Relaxed structures: LuTaO4

The amount of P in LuTaO4 was varied, by putting it in place of one O atom (4-fold site) in cells of 48, 24 and 12 atoms. In each cell the atoms and the lattice relaxed.

P substituting for O (4-fold site) in LuTaO4 (C2/c), 3.12% P, spin-polarized, relaxed in r2SCAN:
48
Lattice="0.3553 -0.0117 7.7027 6.6963 -5.3716 -3.7848 6.831 5.5556 -3.8065" pbc="T T T"
O 9.424 0.46 -4.802
Lu 10.992 -1.3 -4.707
O 12.698 0.559 -4.588
O 9.563 3.199 -4.338
O 7.359 2.453 -3.115
O 7.816 -0.294 -2.92
Lu 5.95 -3.976 -2.847
Ta 5.989 1.256 -2.796
Lu 9.398 1.524 -2.762
O 11.066 -0.246 -2.664
O 7.99 -3.1 -2.468
O 4.532 2.374 -2.48
O 5.733 -2.245 -1.485
Ta 4.086 -1.387 -1.328
O 9.176 3.26 -1.202
O 13.022 0.508 -0.98
O 6.327 0.572 -1.029
Lu 7.667 -1.343 -0.864
Ta 11.16 -0.936 -0.85
O 2.396 0.34 -0.905
Ta 7.805 4.497 -0.936
O 9.52 0.528 -0.724
O 9.773 -2.134 -0.512
O 6.391 3.334 -0.53
O 4.077 2.337 0.599
O 7.408 -3.05 0.678
P 4.847 -0.519 0.717
O 11.371 -0.177 0.948
Ta 2.692 1.114 0.868
Ta 6.06 -4.303 1.02
Lu 6.246 1.71 1.041
O 0.788 -0.348 1.072
Ta 9.579 1.161 1.122
O 7.944 -0.198 1.177
O 4.611 -3.203 1.428
O 8.258 2.451 1.424
O 9.285 -2.191 2.607
O 5.896 3.261 2.612
O 2.761 0.352 2.708
Ta 7.877 -1.005 3.004
Lu 7.916 4.147 2.972
Lu 4.364 -1.528 3.051
O 6.333 0.506 3.109
O 6.482 -2.209 3.324
O 4.149 -3.033 4.715
O 1.134 -0.319 4.673
O 4.456 -0.23 4.846
Lu 2.815 1.507 4.793

P substituting for O (4-fold site) in LuTaO4 (C2/c), 3.12% P, spin-polarized, relaxed in PBEsol:
48
Lattice="0.3521 -0.0063 7.7044 6.6429 -5.3301 -3.7897 6.7919 5.5271 -3.8045" pbc="T T T"
O 9.342 0.449 -4.791
Lu 10.908 -1.291 -4.706
O 12.621 0.571 -4.602
O 9.499 3.166 -4.341
O 7.302 2.457 -3.121
Lu 5.909 -3.928 -2.852
O 7.744 -0.273 -2.909
Ta 5.94 1.24 -2.801
Lu 9.328 1.533 -2.761
O 10.997 -0.215 -2.674
O 7.948 -3.072 -2.467
O 4.501 2.385 -2.48
O 5.693 -2.212 -1.505
Ta 4.037 -1.351 -1.333
O 9.11 3.239 -1.204
O 12.921 0.518 -0.97
O 6.27 0.58 -1.022
Lu 7.598 -1.324 -0.857
O 2.427 0.298 -0.921
Ta 7.752 4.492 -0.93
Ta 11.082 -0.9 -0.846
O 9.461 0.546 -0.729
O 9.699 -2.107 -0.508
O 6.347 3.318 -0.521
O 4.06 2.302 0.592
O 7.346 -3.011 0.674
P 4.851 -0.553 0.72
Ta 2.681 1.068 0.872
Ta 6.006 -4.275 1.017
O 11.292 -0.149 0.962
Lu 6.208 1.695 1.039
O 0.808 -0.333 1.059
Ta 9.518 1.164 1.126
O 7.896 -0.182 1.165
O 4.572 -3.143 1.423
O 8.201 2.462 1.428
O 9.215 -2.183 2.603
O 5.854 3.24 2.605
O 2.743 0.343 2.729
Ta 7.819 -0.975 3.006
Lu 7.859 4.119 2.975
Lu 4.316 -1.496 3.054
O 6.295 0.516 3.087
O 6.43 -2.189 3.33
O 4.113 -2.982 4.718
O 1.121 -0.306 4.688
O 4.447 -0.189 4.827
Lu 2.799 1.515 4.795

P substituting for O (4-fold site) in LuTaO4 (C2/c), 3.12% P, spin-polarized, relaxed in HSE06:
48
Lattice="0.3722 -0.0147 7.7196 6.6904 -5.3865 -3.7761 6.8213 5.5692 -3.8016" pbc="T T T"
O 9.402 0.458 -4.791
Lu 10.982 -1.313 -4.694
O 12.707 0.556 -4.568
O 9.556 3.215 -4.327
O 7.345 2.445 -3.104
O 7.794 -0.292 -2.908
Lu 5.952 -3.984 -2.838
Ta 5.987 1.242 -2.787
Lu 9.392 1.533 -2.746
O 11.071 -0.246 -2.646
O 7.993 -3.121 -2.457
O 4.533 2.361 -2.475
O 5.724 -2.255 -1.472
Ta 4.084 -1.395 -1.327
O 9.167 3.279 -1.189
O 13.011 0.505 -0.954
O 6.304 0.56 -1.018
O 2.405 0.337 -0.898
Ta 7.804 4.521 -0.925
Lu 7.658 -1.356 -0.845
Ta 11.159 -0.925 -0.828
O 9.538 0.539 -0.7
O 9.778 -2.123 -0.49
O 6.397 3.351 -0.521
O 4.066 2.339 0.604
O 7.407 -3.075 0.697
P 4.853 -0.516 0.722
Ta 2.696 1.107 0.873
Ta 6.065 -4.328 1.037
O 11.362 -0.178 0.975
O 0.797 -0.349 1.076
Ta 9.581 1.154 1.15
Lu 6.24 1.728 1.054
O 7.958 -0.2 1.197
O 4.624 -3.223 1.44
O 8.265 2.443 1.447
O 9.286 -2.189 2.63
O 5.892 3.281 2.629
O 2.759 0.349 2.711
Ta 7.887 -0.996 3.027
Lu 7.919 4.15 2.997
Lu 4.378 -1.55 3.063
O 6.349 0.503 3.132
O 6.502 -2.206 3.347
O 4.157 -3.046 4.748
O 1.134 -0.321 4.684
Lu 2.828 1.513 4.811
O 4.468 -0.249 4.864

P substituting for O (4-fold site) in LuTaO4 (C2/c), 6.25% P, spin-polarized, relaxed in r2SCAN:
24
Lattice="-0.0744 -5.5177 3.9114 0.4479 5.4925 3.8529 -7.1104 -0.3309 -0.0657" pbc="T T T"
P -2.103 -0.707 0.766
O -6.099 -0.569 1.038
Ta -4.395 0.81 0.994
O -0.938 3.231 2.361
O -4.882 -2.616 2.56
O -4.273 0.082 2.76
Ta -6.303 -1.385 2.859
Lu -6.078 3.81 2.882
Lu -2.901 -1.835 3.033
O -0.544 0.551 3.06
O -3.995 2.865 3.216
O -0.635 -2.179 3.304
O -6.243 2.176 4.486
O -5.931 -0.696 4.633
O -2.973 -3.46 4.659
Lu -0.669 -3.966 4.841
O -2.728 -0.59 4.818
Lu -4.118 1.223 4.816
Ta -0.399 1.214 4.874
O -5.783 -3.434 5.172
O -2.059 2.023 5.246
Ta -2.737 -1.529 6.478
O 0.002 0.631 6.631
O -4.06 0.076 6.897

P substituting for O (4-fold site) in LuTaO4 (C2/c), 6.25% P, spin-polarized, relaxed in PBEsol:
24
Lattice="-0.0131 -5.4436 3.9245 0.3831 5.4242 3.8792 -6.9769 -0.2516 -0.0692" pbc="T T T"
P -2.072 -0.736 0.742
O -5.957 -0.513 1.019
Ta -4.279 0.795 0.971
O -0.937 3.168 2.337
O -4.751 -2.545 2.573
O -4.208 0.104 2.789
Ta -6.124 -1.268 2.889
Lu -6.024 3.797 2.924
O -0.556 0.519 3.039
Lu -2.783 -1.721 3.08
O -3.964 2.88 3.253
O -0.571 -2.167 3.357
O -6.21 2.165 4.518
O -2.875 -3.268 4.716
O -5.796 -0.603 4.69
O -2.499 -0.4 4.836
Lu -0.592 -3.908 4.858
Ta -0.528 1.131 4.893
Lu -4.116 1.279 4.85
O -5.592 -3.342 5.215
O -2.058 2.177 5.256
Ta -2.654 -1.481 6.449
O -0.159 0.56 6.674
O -3.975 0.126 6.885

P substituting for O (4-fold site) in LuTaO4 (C2/c), 6.25% P, spin-polarized, relaxed in HSE06:
24
Lattice="-0.0949 -5.5431 3.9126 0.4998 5.5332 3.8743 -7.1334 -0.3788 -0.0943" pbc="T T T"
P -2.084 -0.734 0.766
O -6.108 -0.599 1.021
Ta -4.394 0.788 0.996
O -0.935 3.253 2.356
O -4.906 -2.636 2.535
Ta -6.337 -1.422 2.832
O -4.274 0.066 2.756
Lu -6.095 3.788 2.875
Lu -2.921 -1.877 3.033
O -0.525 0.569 3.075
O -3.969 2.886 3.206
O -0.633 -2.179 3.288
O -6.208 2.139 4.468
O -2.989 -3.539 4.637
O -5.985 -0.752 4.615
Lu -0.671 -3.981 4.847
O -2.773 -0.638 4.824
Lu -4.067 1.234 4.813
Ta -0.336 1.227 4.886
O -5.803 -3.49 5.165
O -2.012 2.011 5.244
Ta -2.74 -1.518 6.503
O 0.035 0.653 6.651
O -4.013 0.088 6.919

P substituting for O (4-fold site) in LuTaO4 (C2/c), 12.5% P, relaxed in r2SCAN:
12
Lattice="3.3089 0.2332 -4.0582 -3.6145 -0.1676 -4.0703 3.7794 5.6304 -0.056" pbc="T T T"
O 1.086 2.518 -6.87
Ta 3.933 4.391 -5.537
O -0.68 0.5 -4.927
Lu 0.478 4.01 -4.814
O 2.623 3.378 -4.663
P 4.961 4.84 -3.223
Lu 2.681 1.754 -3.107
O 0.434 2.466 -3.113
O 1.175 5.314 -3.092
Ta -0.85 0.959 -2.969
O 2.319 3.287 -1.591
O -0.626 0.525 -1.143

P substituting for O (4-fold site) in LuTaO4 (C2/c), 12.5% P, relaxed in PBEsol:
12
Lattice="3.2888 0.2347 -4.0669 -3.5763 -0.1745 -4.0661 3.7571 5.5858 -0.0602" pbc="T T T"
O 1.106 2.536 -6.907
Ta 3.898 4.344 -5.568
O 2.661 0.757 -5.2
O -0.648 0.503 -4.937
Lu 0.481 3.983 -4.805
O 2.602 3.342 -4.656
P 4.931 4.746 -3.218
Lu 2.665 1.739 -3.111
O 0.444 2.459 -3.09
O 1.184 5.281 -3.102
Ta -0.822 0.928 -2.972
O 2.316 3.259 -1.594
